Relaxed structures: TaW3Si8

Films of TaW3Si8 with (001) faces were cut to different thicknesses. Each has the bulk's composition, and bare surfaces. Indices refer to the conventional cell of the ordered crystal (C2/m). On the tetragonal axes of the simpler crystal in which Ta and W aren't told apart, (001) is of the type {001}. The in-plane lattice was held at the bulk's, and all atoms relaxed.

The (001) surface of TaW3Si8 (C2/m), 4.0 Å film, relaxed in r2SCAN (VASP):
12
Lattice="6.4552 0.0004 0 -0.0004 6.4552 0 0 0 15.6317" pbc="T T F"
Si 0.871 0.871 6.582
Si 3.971 0.871 6.582
Si 0.87 3.972 6.582
Si 3.971 3.972 6.582
W 2.421 2.421 7.816
W 5.649 2.421 7.816
W 2.421 5.649 7.816
Ta 5.648 5.649 7.816
Si 0.871 0.871 9.05
Si 3.971 0.871 9.05
Si 0.87 3.972 9.05
Si 3.971 3.972 9.05

The (001) surface of TaW3Si8 (C2/m), 4.0 Å film, relaxed in PBEsol (GPAW):
12
Lattice="6.4403 0 0 -0.0008 6.4403 0 0 0 15.6317" pbc="T T F"
Si 0.863 0.863 6.569
Si 3.968 0.863 6.569
Si 0.863 3.968 6.569
Si 3.967 3.968 6.569
W 2.415 2.415 7.816
W 5.635 2.415 7.816
W 2.415 5.636 7.816
Ta 5.635 5.636 7.816
Si 0.863 0.863 9.063
Si 3.968 0.863 9.063
Si 0.863 3.968 9.063
Si 3.967 3.968 9.063

The (001) surface of TaW3Si8 (C2/m), 7.9 Å film, relaxed in r2SCAN (VASP):
24
Lattice="6.4552 0.0005 0 -0.0002 6.4552 0 0 0 19.5828" pbc="T T F"
Si 0.88 0.88 6.597
Si 3.966 0.873 6.635
Si 0.872 3.966 6.635
Si 3.971 3.971 6.622
Ta 5.65 5.65 7.698
W 2.421 2.421 7.873
W 5.645 2.426 7.904
W 2.425 5.645 7.904
Si 0.805 0.806 9.139
Si 4.036 0.81 9.16
Si 0.809 4.036 9.16
Si 4.037 4.038 9.17
Si 2.424 2.424 10.444
Si 5.648 2.42 10.423
Si 2.42 5.648 10.423
Si 5.647 5.647 10.413
W 0.808 0.808 11.71
W 4.039 0.804 11.678
W 0.803 4.039 11.678
Ta 4.034 4.035 11.885
Si 5.718 2.357 12.948
Si 2.356 5.718 12.948
Si 2.349 2.349 12.985
Si 5.713 5.714 12.961

The (001) surface of TaW3Si8 (C2/m), 7.9 Å film, relaxed in PBEsol (GPAW):
24
Lattice="6.4403 0 0 -0.0008 6.4403 0 0 0 19.5828" pbc="T T F"
Si 0.874 0.874 6.582
Si 3.959 0.87 6.61
Si 0.869 3.959 6.61
Si 3.964 3.964 6.606
Ta 5.636 5.637 7.694
W 2.415 2.416 7.863
W 5.632 2.42 7.899
W 2.419 5.632 7.899
Si 0.804 0.804 9.137
Si 4.027 0.807 9.155
Si 0.806 4.027 9.155
Si 4.028 4.029 9.165
Si 2.418 2.418 10.445
Si 5.634 2.415 10.428
Si 2.414 5.635 10.428
Si 5.633 5.633 10.418
W 0.806 0.806 11.72
W 4.029 0.802 11.684
W 0.801 4.029 11.684
Ta 4.024 4.025 11.889
Si 2.348 2.348 13.001
Si 5.703 2.352 12.973
Si 2.351 5.703 12.973
Si 5.697 5.697 12.977

The (001) surface of TaW3Si8 (C2/m), 11.9 Å film, relaxed in r2SCAN (VASP):
36
Lattice="6.4552 0.0005 0 -0.0002 6.4552 0 0 0 23.5339" pbc="T T F"
Si 0.884 0.884 6.614
Si 3.962 0.881 6.62
Si 0.88 3.962 6.62
Si 3.963 3.964 6.639
Ta 5.655 5.655 7.66
W 2.415 2.416 7.874
W 5.653 2.419 7.916
W 2.418 5.654 7.916
Si 0.805 0.805 9.151
Si 4.037 0.807 9.15
Si 0.806 4.038 9.15
Si 4.037 4.038 9.153
Si 5.658 5.659 10.444
Si 2.414 2.414 10.474
Si 5.66 2.413 10.455
Si 2.412 5.66 10.455
W 0.808 0.808 11.767
W 4.036 0.808 11.767
W 0.808 4.036 11.767
Ta 4.035 4.036 11.767
Si 2.413 2.413 13.09
Si 5.659 2.412 13.078
Si 2.411 5.659 13.078
Si 5.657 5.657 13.06
Si 0.811 0.811 14.382
Si 4.034 0.81 14.384
Si 0.809 4.034 14.384
Si 4.034 4.034 14.381
W 5.653 2.418 15.618
W 2.418 5.653 15.618
W 5.655 5.656 15.66
Ta 2.416 2.417 15.874
Si 0.732 0.732 16.92
Si 4.109 0.736 16.914
Si 0.735 4.109 16.914
Si 4.107 4.108 16.895

The (001) surface of TaW3Si8 (C2/m), 11.9 Å film, relaxed in PBEsol (GPAW):
36
Lattice="6.4403 0 0 -0.0008 6.4403 0 0 0 23.5339" pbc="T T F"
Si 0.878 0.878 6.586
Si 3.956 0.874 6.596
Si 0.873 3.956 6.596
Si 3.958 3.958 6.614
Ta 5.641 5.642 7.649
W 2.41 2.41 7.854
W 5.641 2.412 7.904
W 2.411 5.641 7.904
Si 0.803 0.803 9.142
Si 4.028 0.804 9.142
Si 0.804 4.028 9.142
Si 4.028 4.028 9.144
Si 5.647 2.406 10.449
Si 2.406 5.647 10.449
Si 5.645 5.645 10.441
Si 2.408 2.408 10.467
W 0.806 0.806 11.767
W 4.026 0.806 11.767
W 0.806 4.026 11.767
Ta 4.026 4.026 11.767
Si 2.407 2.407 13.093
Si 5.646 2.406 13.084
Si 2.405 5.646 13.084
Si 5.644 5.644 13.067
Si 0.809 0.809 14.392
Si 4.024 0.808 14.392
Si 0.807 4.025 14.392
Si 4.024 4.025 14.39
W 5.64 2.412 15.63
W 2.411 5.641 15.63
W 5.642 5.642 15.68
Ta 2.41 2.411 15.885
Si 0.734 0.734 16.948
Si 4.096 0.738 16.938
Si 0.738 4.096 16.938
Si 4.094 4.094 16.92
